Computed properties of SrCa2Zn5Ga4 (C2)

This crystal was built from SrCa2Zn9 (R-3m) by replacing 44.4% of the Zn by Ga in an ordered pattern.

How was it computed?
Structure relaxed by PBEsol in a DFT program. Relaxed separately: the hybrid HSE06 and the machine-learned potential PET-OMat-S.

Computing times, on virtual CPUs of a shared AMD EPYC server
Method | k-points | One run
PBEsol | 7×7×7 | 3.5 min on 1 CPU
r2SCAN | 7×7×7 | 2.1 min on 2 CPUs
HSE06 | 7×7×7 | 97 s on 16 CPUs
PET-OMat-S | n/a | under 1 s on 1 CPU
One run is the wall time to compute the 12-atom cell from scratch, at fixed geometry with those k-points, plus any analysis of its bands, orbitals and charges, which differs between methods.

HSE06 tends to make a metal's bands too wide and its moments too large, so a GGA is often nearer to measurement. The density of states is a broadened average over interpolated bands, and can be 20% or more from the value at the Fermi level itself.

What does the calculation predict?
Property | PBEsol | HSE06 | PET-OMat-S
Formation energy (eV/atom) | −0.345 | −0.324 | −0.323
Volume per atom (Å³) | 18.88 | 20.01 | 20.22
Bulk modulus (GPa) | 60 | n/a | 47
Density of states within 0.4 eV of E_F (states/eV per atom) | 0.37 | 0.31 | n/a
Shear modulus (GPa) | 36 | n/a | 28
Debye temperature from elasticity (K) | 313 | n/a | 279

It has no band gap in PBEsol. It has none in HSE06 either.

What is known of its stability?
At 0 K, PBEsol finds no imaginary vibration at the zone centre. Its PBEsol energy of mixing from SrCa2Zn9 and SrCa2Ga9 in the R-3m structure is −38 meV/atom.

Where are the atoms?
The crystal is monoclinic (C2). Its primitive cell in POSCAR format:
SrCa2Zn5Ga4
1.0
2.7519 4.7665 0
-2.8057 4.7975 0.0179
-0.0096 -3.1721 8.5183
Ca Zn Ga Sr
2 5 4 1
Direct
0.1427 0.1415 0.4276
0.8566 0.8585 0.5724
0.4883 0.5 0.5
0.3341 0.3421 0.0064
0.6698 0.6579 0.9936
0.4149 0.4159 0.7527
0.0782 0.5841 0.2473
0.4146 0.9262 0.7532
0.5877 0.0738 0.2468
0.5886 0.5847 0.2502
0.9231 0.4153 0.7498
0.0013 0 0